Relaxed structures: HfZrN2

The Zr and Hf atoms of HfZrN2 were arranged in different patterns on the sites that they share. All patterns used one cell of 16 atoms with 8 of these sites, and the atoms and the lattice relaxed.

HfZrN2 (C2/m), C2/m order with 50% unlike pairs, relaxed in PBE (VASP):
{"group": "C2/m", "cell": {"a": 10.705, "b": 3.228, "c": 11.191, "beta": 100.09}, "sites": [["Hf", "2a", 0, 0, 0], ["Hf", "2c", 0, 0, 0.5], ["Hf", "4i", 0.2479, 0, 0.3735], ["N", "4i", 0.1217, 0.5, 0.9402], ["N", "4i", 0.1237, 0, 0.1871], ["N", "4i", 0.1269, 0.5, 0.4408], ["N", "4i", 0.1281, 0, 0.682], ["Zr", "4i", 0.0022, 0.5, 0.7496], ["Zr", "4i", 0.2486, 0, 0.8741]]}

HfZrN2 (C2/m), C2/m order with 58% unlike pairs, relaxed in PBE (VASP):
{"group": "C2/m", "cell": {"a": 10.695, "b": 3.227, "c": 5.603, "beta": 100.12}, "sites": [["Hf", "4i", 0.1238, 0, 0.3727], ["N", "2a", 0, 0, 0], ["N", "2d", 0, 0.5, 0.5], ["N", "4i", 0.2484, 0.5, 0.2622], ["Zr", "4i", 0.1272, 0.5, 0.8776]]}

HfZrN2 (C2/m), relaxed in PBE (VASP):
{"group": "C2/m", "cell": {"a": 5.581, "b": 3.226, "c": 5.612, "beta": 109.41}, "sites": [["Hf", "2d", 0, 0.5, 0.5], ["N", "4i", 0.2462, 0, 0.7386], ["Zr", "2a", 0, 0, 0]]}
